Relaxed structures: InGa5N5Sb

In InGa5N5Sb, one N atom in 15 (site 3 of 5) was replaced by C, P or As. All runs used one cell of 36 atoms, in which the atoms and the lattice relaxed.

InGa5N5Sb (P3m1), relaxed in r2SCAN:
{"group": "P3m1", "cell": {"a": 3.234, "c": 19.747}, "sites": [["Ga", "1a", 0, 0, 0.1657], ["Ga", "1a", 0, 0, 0.4506], ["Ga", "1a", 0, 0, 0.9033], ["Ga", "1c", "2/3", "1/3", 0.0351], ["Ga", "1c", "2/3", "1/3", 0.5827], ["In", "1c", "2/3", "1/3", 0.3076], ["N", "1a", 0, 0, 0.0674], ["N", "1a", 0, 0, 0.3536], ["N", "1c", "2/3", "1/3", 0.1979], ["N", "1c", "2/3", "1/3", 0.4823], ["N", "1c", "2/3", "1/3", 0.9369], ["Sb", "1a", 0, 0, 0.7668]]}

InGa5N5Sb (P3m1), relaxed in PBEsol:
{"group": "P3m1", "cell": {"a": 3.23, "c": 19.173}, "sites": [["Ga", "1a", 0, 0, 0.1049], ["Ga", "1a", 0, 0, 0.5416], ["Ga", "1a", 0, 0, 0.8346], ["Ga", "1b", "1/3", "2/3", 0.4051], ["Ga", "1b", "1/3", "2/3", 0.9691], ["In", "1b", "1/3", "2/3", 0.6889], ["N", "1a", 0, 0, 0.6417], ["N", "1a", 0, 0, 0.9362], ["N", "1b", "1/3", "2/3", 0.0706], ["N", "1b", "1/3", "2/3", 0.5092], ["N", "1b", "1/3", "2/3", 0.8018], ["Sb", "1a", 0, 0, 0.2462]]}

InGa5N5Sb (P3m1), relaxed in r2SCAN+SOC:
{"group": "P3m1", "cell": {"a": 3.234, "c": 19.74}, "sites": [["Ga", "1a", 0, 0, 0.0967], ["Ga", "1a", 0, 0, 0.5494], ["Ga", "1a", 0, 0, 0.8343], ["Ga", "1c", "2/3", "1/3", 0.4172], ["Ga", "1c", "2/3", "1/3", 0.9649], ["In", "1c", "2/3", "1/3", 0.6923], ["N", "1a", 0, 0, 0.6464], ["N", "1a", 0, 0, 0.9326], ["N", "1c", "2/3", "1/3", 0.0632], ["N", "1c", "2/3", "1/3", 0.5176], ["N", "1c", "2/3", "1/3", 0.8021], ["Sb", "1a", 0, 0, 0.2332]]}

InGa5N5Sb (P3m1), relaxed in HSE06:
{"group": "P3m1", "cell": {"a": 3.235, "c": 19.567}, "sites": [["Ga", "1a", 0, 0, 0.0984], ["Ga", "1a", 0, 0, 0.5479], ["Ga", "1a", 0, 0, 0.8341], ["Ga", "1c", "2/3", "1/3", 0.4144], ["Ga", "1c", "2/3", "1/3", 0.9657], ["In", "1c", "2/3", "1/3", 0.6913], ["N", "1a", 0, 0, 0.646], ["N", "1a", 0, 0, 0.9333], ["N", "1c", "2/3", "1/3", 0.0649], ["N", "1c", "2/3", "1/3", 0.5159], ["N", "1c", "2/3", "1/3", 0.8017], ["Sb", "1a", 0, 0, 0.2364]]}

C substituting for N (site 3 of 5) in InGa5N5Sb (P3m1), 1 in 15, relaxed in r2SCAN:
{"group": "P31m", "cell": {"a": 5.632, "c": 19.512}, "sites": [["C", "1a", 0, 0, 0.4877], ["Ga", "1a", 0, 0, 0.0342], ["Ga", "1a", 0, 0, 0.5861], ["Ga", "2b", "1/3", "2/3", 0.0347], ["Ga", "2b", "1/3", "2/3", 0.5832], ["Ga", "3c", 0, 0.6656, 0.9017], ["Ga", "3c", 0, 0.6664, 0.4536], ["Ga", "3c", 0, 0.6673, 0.1661], ["In", "1a", 0, 0, 0.3102], ["In", "2b", "1/3", "2/3", 0.3091], ["N", "1a", 0, 0, 0.198], ["N", "1a", 0, 0, 0.9338], ["N", "2b", "1/3", "2/3", 0.1973], ["N", "2b", "1/3", "2/3", 0.4839], ["N", "2b", "1/3", "2/3", 0.9348], ["N", "3c", 0, 0.6651, 0.3546], ["N", "3c", 0, 0.6671, 0.066], ["Sb", "3c", 0, 0.6509, 0.7625]]}

C substituting for N (site 3 of 5) in InGa5N5Sb (P3m1), 1 in 15, relaxed in PBEsol:
{"group": "P31m", "cell": {"a": 5.626, "c": 18.999}, "sites": [["C", "1a", 0, 0, 0.4976], ["Ga", "1a", 0, 0, 0.0308], ["Ga", "1a", 0, 0, 0.5999], ["Ga", "2b", "1/3", "2/3", 0.0309], ["Ga", "2b", "1/3", "2/3", 0.5927], ["Ga", "3c", 0, 0.6665, 0.8943], ["Ga", "3c", 0, 0.6667, 0.166], ["Ga", "3c", 0, 0.6677, 0.4608], ["In", "1a", 0, 0, 0.3126], ["In", "2b", "1/3", "2/3", 0.3128], ["N", "1a", 0, 0, 0.1978], ["N", "1a", 0, 0, 0.9274], ["N", "2b", "1/3", "2/3", 0.1979], ["N", "2b", "1/3", "2/3", 0.4904], ["N", "2b", "1/3", "2/3", 0.9278], ["N", "3c", 0, 0.6667, 0.3589], ["N", "3c", 0, 0.6667, 0.0628], ["Sb", "3c", 0, 0.6619, 0.7503]]}

C substituting for N (site 3 of 5) in InGa5N5Sb (P3m1), 1 in 15, relaxed in r2SCAN+SOC:
{"group": "P31m", "cell": {"a": 5.631, "c": 19.535}, "sites": [["C", "1a", 0, 0, 0.4871], ["Ga", "1a", 0, 0, 0.0345], ["Ga", "1a", 0, 0, 0.5854], ["Ga", "2b", "1/3", "2/3", 0.0349], ["Ga", "2b", "1/3", "2/3", 0.5828], ["Ga", "3c", 0, 0.6657, 0.9021], ["Ga", "3c", 0, 0.6664, 0.4533], ["Ga", "3c", 0, 0.6673, 0.1662], ["In", "1a", 0, 0, 0.3102], ["In", "2b", "1/3", "2/3", 0.3089], ["N", "1a", 0, 0, 0.198], ["N", "1a", 0, 0, 0.9342], ["N", "2b", "1/3", "2/3", 0.1973], ["N", "2b", "1/3", "2/3", 0.4836], ["N", "2b", "1/3", "2/3", 0.9351], ["N", "3c", 0, 0.6649, 0.3543], ["N", "3c", 0, 0.6671, 0.0661], ["Sb", "3c", 0, 0.6529, 0.7631]]}

C substituting for N (site 3 of 5) in InGa5N5Sb (P3m1), 1 in 15, relaxed in HSE06:
{"group": "P31m", "cell": {"a": 5.638, "c": 19.134}, "sites": [["C", "1a", 0, 0, 0.4948], ["Ga", "1a", 0, 0, 0.0322], ["Ga", "1a", 0, 0, 0.5958], ["Ga", "2b", "1/3", "2/3", 0.0324], ["Ga", "2b", "1/3", "2/3", 0.5892], ["Ga", "3c", 0, 0.6662, 0.8971], ["Ga", "3c", 0, 0.6669, 0.1663], ["Ga", "3c", 0, 0.6676, 0.458], ["In", "1a", 0, 0, 0.3122], ["In", "2b", "1/3", "2/3", 0.3118], ["N", "1a", 0, 0, 0.1981], ["N", "1a", 0, 0, 0.9296], ["N", "2b", "1/3", "2/3", 0.1979], ["N", "2b", "1/3", "2/3", 0.4881], ["N", "2b", "1/3", "2/3", 0.9302], ["N", "3c", 0, 0.6661, 0.3567], ["N", "3c", 0, 0.6669, 0.0639], ["Sb", "3c", 0, 0.6563, 0.7541]]}

P substituting for N (site 3 of 5) in InGa5N5Sb (P3m1), 1 in 15, relaxed in r2SCAN:
{"group": "P31m", "cell": {"a": 5.728, "c": 18.784}, "sites": [["Ga", "1a", 0, 0, 0.0273], ["Ga", "1a", 0, 0, 0.6598], ["Ga", "2b", "1/3", "2/3", 0.0278], ["Ga", "2b", "1/3", "2/3", 0.5935], ["Ga", "3c", 0, 0.646, 0.4591], ["Ga", "3c", 0, 0.6666, 0.8906], ["Ga", "3c", 0, 0.6669, 0.1633], ["In", "1a", 0, 0, 0.3112], ["In", "2b", "1/3", "2/3", 0.3114], ["N", "1a", 0, 0, 0.1953], ["N", "1a", 0, 0, 0.9228], ["N", "2b", "1/3", "2/3", 0.1953], ["N", "2b", "1/3", "2/3", 0.4874], ["N", "2b", "1/3", "2/3", 0.9242], ["N", "3c", 0, 0.6672, 0.0595], ["N", "3c", 0, 0.6678, 0.3567], ["P", "1a", 0, 0, 0.5239], ["Sb", "3c", 0, 0.6063, 0.7475]]}

P substituting for N (site 3 of 5) in InGa5N5Sb (P3m1), 1 in 15, relaxed in PBEsol:
{"group": "P31m", "cell": {"a": 5.715, "c": 18.688}, "sites": [["Ga", "1a", 0, 0, 0.0267], ["Ga", "1a", 0, 0, 0.657], ["Ga", "2b", "1/3", "2/3", 0.0271], ["Ga", "2b", "1/3", "2/3", 0.5971], ["Ga", "3c", 0, 0.6445, 0.4605], ["Ga", "3c", 0, 0.6669, 0.8892], ["Ga", "3c", 0, 0.667, 0.1635], ["In", "1a", 0, 0, 0.3119], ["In", "2b", "1/3", "2/3", 0.3118], ["N", "1a", 0, 0, 0.1956], ["N", "1a", 0, 0, 0.9215], ["N", "2b", "1/3", "2/3", 0.1955], ["N", "2b", "1/3", "2/3", 0.4896], ["N", "2b", "1/3", "2/3", 0.9227], ["N", "3c", 0, 0.6671, 0.059], ["N", "3c", 0, 0.6676, 0.3577], ["P", "1a", 0, 0, 0.525], ["Sb", "3c", 0, 0.6078, 0.745]]}

P substituting for N (site 3 of 5) in InGa5N5Sb (P3m1), 1 in 15, relaxed in r2SCAN+SOC:
{"group": "P31m", "cell": {"a": 5.727, "c": 18.795}, "sites": [["Ga", "1a", 0, 0, 0.0274], ["Ga", "1a", 0, 0, 0.6596], ["Ga", "2b", "1/3", "2/3", 0.0279], ["Ga", "2b", "1/3", "2/3", 0.5933], ["Ga", "3c", 0, 0.6461, 0.4589], ["Ga", "3c", 0, 0.6666, 0.8908], ["Ga", "3c", 0, 0.6669, 0.1634], ["In", "1a", 0, 0, 0.3112], ["In", "2b", "1/3", "2/3", 0.3113], ["N", "1a", 0, 0, 0.1953], ["N", "1a", 0, 0, 0.923], ["N", "2b", "1/3", "2/3", 0.1953], ["N", "2b", "1/3", "2/3", 0.4873], ["N", "2b", "1/3", "2/3", 0.9243], ["N", "3c", 0, 0.6672, 0.0596], ["N", "3c", 0, 0.6677, 0.3566], ["P", "1a", 0, 0, 0.5236], ["Sb", "3c", 0, 0.607, 0.7478]]}

P substituting for N (site 3 of 5) in InGa5N5Sb (P3m1), 1 in 15, relaxed in HSE06:
{"group": "P31m", "cell": {"a": 5.727, "c": 18.736}, "sites": [["Ga", "1a", 0, 0, 0.0273], ["Ga", "1a", 0, 0, 0.6606], ["Ga", "2b", "1/3", "2/3", 0.0278], ["Ga", "2b", "1/3", "2/3", 0.5942], ["Ga", "3c", 0, 0.6451, 0.4589], ["Ga", "3c", 0, 0.6667, 0.8905], ["Ga", "3c", 0, 0.667, 0.1636], ["In", "1a", 0, 0, 0.3115], ["In", "2b", "1/3", "2/3", 0.3116], ["N", "1a", 0, 0, 0.1957], ["N", "1a", 0, 0, 0.9225], ["N", "2b", "1/3", "2/3", 0.1956], ["N", "2b", "1/3", "2/3", 0.4874], ["N", "2b", "1/3", "2/3", 0.9239], ["N", "3c", 0, 0.6672, 0.0596], ["N", "3c", 0, 0.6677, 0.3561], ["P", "1a", 0, 0, 0.5243], ["Sb", "3c", 0, 0.6046, 0.7469]]}

As substituting for N (site 3 of 5) in InGa5N5Sb (P3m1), 1 in 15, relaxed in r2SCAN:
{"group": "P31m", "cell": {"a": 5.74, "c": 18.87}, "sites": [["As", "1a", 0, 0, 0.5287], ["Ga", "1a", 0, 0, 0.0276], ["Ga", "1a", 0, 0, 0.6682], ["Ga", "2b", "1/3", "2/3", 0.0281], ["Ga", "2b", "1/3", "2/3", 0.5916], ["Ga", "3c", 0, 0.642, 0.4569], ["Ga", "3c", 0, 0.6665, 0.8917], ["Ga", "3c", 0, 0.667, 0.1629], ["In", "1a", 0, 0, 0.3102], ["In", "2b", "1/3", "2/3", 0.31], ["N", "1a", 0, 0, 0.1948], ["N", "1a", 0, 0, 0.9235], ["N", "2b", "1/3", "2/3", 0.1946], ["N", "2b", "1/3", "2/3", 0.4852], ["N", "2b", "1/3", "2/3", 0.925], ["N", "3c", 0, 0.6672, 0.0596], ["N", "3c", 0, 0.6677, 0.3552], ["Sb", "3c", 0, 0.6027, 0.7497]]}

As substituting for N (site 3 of 5) in InGa5N5Sb (P3m1), 1 in 15, relaxed in PBEsol:
{"group": "P31m", "cell": {"a": 5.727, "c": 18.769}, "sites": [["As", "1a", 0, 0, 0.53], ["Ga", "1a", 0, 0, 0.0268], ["Ga", "1a", 0, 0, 0.6659], ["Ga", "2b", "1/3", "2/3", 0.0274], ["Ga", "2b", "1/3", "2/3", 0.5954], ["Ga", "3c", 0, 0.6402, 0.4584], ["Ga", "3c", 0, 0.6666, 0.8902], ["Ga", "3c", 0, 0.6671, 0.163], ["In", "1a", 0, 0, 0.3108], ["In", "2b", "1/3", "2/3", 0.3104], ["N", "1a", 0, 0, 0.195], ["N", "1a", 0, 0, 0.922], ["N", "2b", "1/3", "2/3", 0.1947], ["N", "2b", "1/3", "2/3", 0.4875], ["N", "2b", "1/3", "2/3", 0.9235], ["N", "3c", 0, 0.6673, 0.0589], ["N", "3c", 0, 0.6675, 0.3562], ["Sb", "3c", 0, 0.6022, 0.7472]]}

As substituting for N (site 3 of 5) in InGa5N5Sb (P3m1), 1 in 15, relaxed in r2SCAN+SOC:
{"group": "P31m", "cell": {"a": 5.739, "c": 18.882}, "sites": [["As", "1a", 0, 0, 0.5284], ["Ga", "1a", 0, 0, 0.0277], ["Ga", "1a", 0, 0, 0.6682], ["Ga", "2b", "1/3", "2/3", 0.0282], ["Ga", "2b", "1/3", "2/3", 0.5913], ["Ga", "3c", 0, 0.6421, 0.4567], ["Ga", "3c", 0, 0.6664, 0.8919], ["Ga", "3c", 0, 0.6671, 0.1629], ["In", "1a", 0, 0, 0.3101], ["In", "2b", "1/3", "2/3", 0.3099], ["N", "1a", 0, 0, 0.1948], ["N", "1a", 0, 0, 0.9237], ["N", "2b", "1/3", "2/3", 0.1946], ["N", "2b", "1/3", "2/3", 0.485], ["N", "2b", "1/3", "2/3", 0.9252], ["N", "3c", 0, 0.6672, 0.0597], ["N", "3c", 0, 0.6676, 0.355], ["Sb", "3c", 0, 0.603, 0.75]]}

As substituting for N (site 3 of 5) in InGa5N5Sb (P3m1), 1 in 15, relaxed in HSE06:
{"group": "P31m", "cell": {"a": 5.739, "c": 18.818}, "sites": [["As", "1a", 0, 0, 0.5288], ["Ga", "1a", 0, 0, 0.0275], ["Ga", "1a", 0, 0, 0.6687], ["Ga", "2b", "1/3", "2/3", 0.0282], ["Ga", "2b", "1/3", "2/3", 0.5925], ["Ga", "3c", 0, 0.6408, 0.4568], ["Ga", "3c", 0, 0.6664, 0.8915], ["Ga", "3c", 0, 0.6672, 0.1631], ["In", "1a", 0, 0, 0.3107], ["In", "2b", "1/3", "2/3", 0.3102], ["N", "1a", 0, 0, 0.1953], ["N", "1a", 0, 0, 0.9232], ["N", "2b", "1/3", "2/3", 0.1949], ["N", "2b", "1/3", "2/3", 0.4852], ["N", "2b", "1/3", "2/3", 0.9248], ["N", "3c", 0, 0.6673, 0.0596], ["N", "3c", 0, 0.6675, 0.3546], ["Sb", "3c", 0, 0.6005, 0.749]]}
